Relaxed structures: PtAu

Films of PtAu with (101) faces were cut to different thicknesses. Each has the bulk's composition, and bare surfaces. Indices refer to the conventional cell of the ordered crystal (P4/mmm). On the cubic axes of the simpler crystal in which Pt and Au aren't told apart, (101) is of the type {331}. The in-plane lattice was held at the bulk's, and all atoms relaxed.

PtAu (P4/mmm), relaxed in PBEsol (Quantum ESPRESSO):
{"group": "P4/mmm", "cell": {"a": 2.81, "c": 12.114}, "sites": [["Au", "1d", 0.5, 0.5, 0.5], ["Au", "2g", 0, 0, 0.3252], ["Pt", "1a", 0, 0, 0], ["Pt", "2h", 0.5, 0.5, 0.1571]]}

The (101) surface of PtAu (P4/mmm), 3.7 Å film, relaxed in PBEsol (Quantum ESPRESSO):
8
Lattice="12.4338 0 0 0 2.8102 0 0 0 15.7395" pbc="T T F"
Pt 11.49 0 6.503
Au 5.262 1.405 6.501
Au 3.165 0 7.873
Au 7.365 0 7.867
Pt 0.885 1.405 7.881
Pt 9.645 1.405 7.859
Pt 11.474 0 9.236
Au 5.268 1.405 9.238

The (101) surface of PtAu (P4/mmm), 6.4 Å film, relaxed in PBEsol (Quantum ESPRESSO):
14
Lattice="12.4338 0 0 0 2.8102 0 0 0 18.479" pbc="T T F"
Au 5.457 1.405 6.536
Pt 11.811 0 6.768
Au 3.183 0 7.356
Pt 9.629 1.405 7.397
Au 7.344 0 8.099
Pt 1.069 1.405 8.349
Pt 11.165 0 9.24
Au 4.948 1.405 9.24
Pt 8.827 1.405 10.13
Au 2.552 0 10.38
Au 6.713 0 11.123
Pt 0.267 1.405 11.082
Pt 10.518 0 11.711
Au 4.439 1.405 11.943

The (101) surface of PtAu (P4/mmm), 9.1 Å film, relaxed in PBEsol (Quantum ESPRESSO):
20
Lattice="12.4338 0 0 0 2.8102 0 0 0 21.2185" pbc="T T F"
Au 5.37 1.405 6.55
Pt 11.75 0 6.773
Au 3.083 0 7.268
Pt 9.632 1.405 7.474
Au 7.321 0 8.061
Pt 0.989 1.405 8.341
Au 4.955 1.405 9.248
Pt 11.209 0 9.355
Pt 8.893 1.405 10.083
Au 2.605 0 10.187
Au 6.656 0 11.032
Pt 0.368 1.405 11.136
Pt 10.486 0 11.864
Au 4.306 1.405 11.97
Pt 8.272 1.405 12.878
Au 1.94 0 13.157
Pt 12.063 1.405 13.745
Au 6.178 0 13.95
Pt 9.945 0 14.446
Au 3.891 1.405 14.669
